Hexagonal Ba4Co3F14 from first principles

The starting structure is that of Sr4Zn3F14 (P-62m), with Zn replaced by Co, and Sr replaced by Ba.

VASP relaxed the atoms and the lattice in PBE+U, with PBE PAW potentials (F, Co, Ba_sv_GW), a 520 eV cutoff, Gaussian smearing of 0.05 eV, U = 3.32 eV on Co d and 4×4×3 k-points along the computed cell's own vectors. r2SCAN was run once at that geometry, with no U, from the same starting spins. The spins are collinear and spin–orbit coupling is left out, so no moment has an orbital part. An atom's moment is the part within a sphere round it, so the atoms' moments needn't add up to the cell's. In a test, such moments on V to Ni lay typically 0.2 to 0.4 μB from measured ordered moments. In a test, a search of spin orders like the one below ended with antiparallel spins for three in four known antiferromagnets, and with parallel ones for seven in eight ferromagnets.

Computing times, on virtual CPUs of a shared server
Method | k-points | Work | Runs | Total CPU time
PBE+U (VASP) | 4×4×3 | 1 cell of 21 atoms, relaxed | 6 | 4.2 h
r2SCAN (VASP) | 4×4×3 | 1 cell of 21 atoms, fixed geometry | 1 | 2.3 h
A total includes any relaxation, mostly from another method's geometry, and further runs for band edges, spin states, other properties or references, whose cells and meshes can differ.

The PBE+U formation energy is against the pure elements, each relaxed by the same method but with no U on Co. It includes the fitted corrections of Wang et al. (2021) that the Materials Project uses: −0.462 eV for each F and −1.638 eV for each Co. In a test on known compounds, such values lay typically 0.05 eV per atom from measured enthalpies, and over 0.18 in one case of ten. It doesn't show whether the crystal is stable against other compounds.

The crystal is hexagonal (P-62m). Its 21-atom cell in fractional coordinates:
a, b, c = 7.205, 7.205, 7.478 Å; α, β, γ = 90°, 90°, 120°
F 0.2458 0 0
F 0 0.6029 0.7467
F 0.3971 0.3971 0.7467
F 0.6667 0.3333 0
F 0.3333 0.6667 0
F 0.6029 0 0.7467
F 0.7542 0.7542 0
F 0.7311 0.7311 0.5
F 0 0.2689 0.5
F 0.2689 0 0.5
F 0.6029 0 0.2533
F 0 0.6029 0.2533
F 0.3971 0.3971 0.2533
F 0 0.2458 0
Co 0.5182 0 0
Co 0.4818 0.4818 0
Co 0 0.5182 0
Ba 0.3333 0.6667 0.5
Ba 0.6667 0.3333 0.5
Ba 0 0 0.2582
Ba 0 0 0.7418

Spin moments in μB, in the same order of atoms:
PBE+U: 0.04 −0.04 0.04 0.02 0.02 0.04 0.04 0.00 0.00 0.00 0.04 −0.04 0.04 −0.04 2.77 2.77 −2.77 0.00 0.00 0.00 0.00
r2SCAN: 0.06 −0.05 0.05 0.02 0.02 0.05 0.06 0.00 0.00 0.00 0.05 −0.05 0.05 −0.05 2.73 2.73 −2.73 0.00 0.00 0.00 0.00

Property | Method and value
Net spin moment of the 21-atom cell | PBE+U gives 3.00 μB, r2SCAN gives 2.99 μB
Formation energy | PBE+U gives −3.383 eV/atom
Volume | PBE+U gives 16.01 Å³ per atom

In PBE+U the state given has antiparallel spins that don't cancel, and a gap at the computed k-points. Its spins started with sizes of 4 μB on Co. The crystal was first relaxed from a start with parallel spins, and one other pattern of signs was then tried at that geometry. That lay 3 meV per atom of Co below the first state, so it was relaxed in its turn and is the one given. The first had parallel spins, with a net moment of 9.00 μB for this cell. So small a difference leaves the true order open. The relaxation kept the symmetry of the atoms and their starting spins. Any distortions of under 0.02 Å were then averaged out.